Relaxed structures: Pt8Ga

Films of Pt8Ga were cut with (100) or (110) faces. Each has the bulk's composition, and bare surfaces. Indices refer to the conventional cell of the ordered crystal (I4/mmm). On the cubic axes of the simpler crystal in which Ga and Pt aren't told apart, (100) is of the type {110} and (110) is of the type {100}. The in-plane lattice was held at the bulk's, and all atoms relaxed.

The (100) surface of Pt8Ga (I4/mmm), 8.3 Å film, relaxed in r2SCAN:
18
Lattice="8.3092 0 0 0 3.9416 0 0 0 19.9443" pbc="T T F"
Pt 2.791 0 6.587
Pt 5.518 0 6.587
Pt 0 0 6.671
Ga 4.155 1.971 7.578
Pt 1.374 1.971 7.937
Pt 6.935 1.971 7.937
Pt 2.783 0 9.214
Pt 5.527 0 9.214
Pt 0 0 9.472
Pt 4.155 1.971 10.472
Pt 1.372 1.971 10.73
Pt 6.937 1.971 10.73
Pt 2.781 0 12.007
Pt 5.529 0 12.007
Ga 0 0 12.366
Pt 4.155 1.971 13.274
Pt 1.363 1.971 13.357
Pt 6.946 1.971 13.357

The (100) surface of Pt8Ga (I4/mmm), 8.3 Å film, relaxed in PBEsol:
18
Lattice="8.2675 0 0 0 3.9211 0 0 0 19.9443" pbc="T T F"
Pt 2.778 0 6.612
Pt 5.49 0 6.612
Pt 0 0 6.682
Ga 4.134 1.961 7.654
Pt 1.371 1.961 7.928
Pt 6.897 1.961 7.928
Pt 2.764 0 9.237
Pt 5.503 0 9.237
Pt 0 0 9.448
Pt 4.134 1.961 10.496
Pt 1.37 1.961 10.707
Pt 6.898 1.961 10.707
Pt 2.763 0 12.016
Pt 5.505 0 12.016
Ga 0 0 12.29
Pt 1.356 1.961 13.332
Pt 4.134 1.961 13.262
Pt 6.912 1.961 13.332

The (110) surface of Pt8Ga (I4/mmm), 11.7 Å film, relaxed in r2SCAN:
18
Lattice="6.1972 0.0008 0 -1.254 3.7368 0 0 0 22.702" pbc="T T F"
Pt 0 0 6.538
Pt 3.758 1.261 6.557
Pt 1.185 2.477 6.557
Pt 1.836 0.616 8.432
Ga -0.627 1.868 8.385
Pt 3.107 3.121 8.432
Pt 0 0 10.319
Pt 3.748 1.258 10.36
Pt 1.195 2.48 10.36
Pt 1.822 0.611 12.342
Pt 3.121 3.126 12.342
Pt -0.627 1.868 12.383
Ga 0 0 14.317
Pt 3.734 1.253 14.27
Pt 1.209 2.485 14.27
Pt 1.812 0.608 16.145
Pt 3.131 3.13 16.145
Pt -0.627 1.868 16.164

The (110) surface of Pt8Ga (I4/mmm), 11.7 Å film, relaxed in PBEsol:
18
Lattice="6.166 0.0011 0 -1.2474 3.7174 0 0 0 22.702" pbc="T T F"
Pt 0 0 6.564
Pt 3.734 1.253 6.578
Pt 1.185 2.466 6.578
Pt 1.833 0.615 8.446
Ga -0.624 1.859 8.404
Pt 3.086 3.103 8.446
Pt 0 0 10.33
Pt 3.726 1.25 10.366
Pt 1.192 2.468 10.366
Pt 1.816 0.609 12.336
Pt 3.102 3.109 12.336
Pt -0.624 1.859 12.372
Ga 0 0 14.298
Pt 3.709 1.245 14.256
Pt 1.209 2.474 14.256
Pt 1.808 0.607 16.124
Pt -0.624 1.859 16.138
Pt 3.11 3.112 16.124
